Relaxed structures: GeSi2N4

One point defect at a time was put into GeSi2N4: N vacancy (site 1 of 8); Si-on-Ge antisite (site 2 of 2). The perfect cell has 28 atoms. Its lattice was held, and the atoms relaxed.

A neutral N vacancy (site 1 of 8) in GeSi2N4 (Pm), 28-atom cell, spin-polarized, relaxed in PBEsol (VASP):
27
Lattice="0 -5.9339 0 7.7581 0 0.012 -3.8686 -2.967 6.7338" pbc="T T T"
N 5.314 -5.934 0.229
N 5.365 -2.967 0.309
Si 5.266 -4.46 1.207
Si 5.266 -1.474 1.207
Si 2.258 -4.435 1.54
Si 2.258 -1.499 1.54
N 1.392 -5.934 1.921
N 1.404 -2.967 2.013
N 3.855 -4.456 2.22
N -1.042 -4.437 2.183
N -1.042 -1.497 2.183
N 3.855 -1.478 2.22
Si -0.224 -5.934 2.622
Si -0.208 -2.967 2.69
Ge 4.068 -7.379 4.042
Ge 4.068 -4.489 4.042
N 0.007 -2.967 4.431
N 5.037 -5.934 4.555
N 4.838 -2.967 4.613
N 2.322 -7.383 4.746
N 2.322 -4.484 4.746
Si 1.569 -2.967 5.21
Si 1.544 -5.934 5.313
Ge -1.008 -5.934 5.446
Ge -1.413 -2.967 5.611
N -1.335 -7.386 6.575
N -1.335 -4.482 6.575

A neutral Si-on-Ge antisite (site 2 of 2) in GeSi2N4 (Pm), 28-atom cell, relaxed in PBEsol (VASP):
28
Lattice="0 -5.9339 0 7.7581 0 0.012 -3.8686 -2.967 6.7338" pbc="T T T"
N 5.317 -5.933 0.21
N 5.317 -2.968 0.21
Si 5.288 -4.45 1.184
Si 5.296 -1.483 1.165
Si 2.256 -4.45 1.609
Si 2.245 -1.483 1.596
N 1.412 -5.934 2.048
N 1.412 -2.967 2.048
N -1.029 -4.45 2.199
N -1.039 -1.483 2.215
N 3.877 -1.483 2.172
N 3.882 -4.45 2.251
Si -0.212 -5.932 2.724
Si -0.212 -2.969 2.724
Ge 4.097 -7.417 3.983
Si 4.078 -4.45 3.988
N 0.056 -5.927 4.451
N 4.92 -5.872 4.478
N 0.056 -2.974 4.451
N 4.92 -3.029 4.478
N 2.483 -4.45 4.731
N 2.431 -7.417 4.756
Si 1.636 -5.928 5.188
Si 1.636 -2.973 5.188
Ge -1.386 -5.926 5.581
Ge -1.386 -2.975 5.581
N -1.454 -7.417 6.615
N -1.443 -4.45 6.619
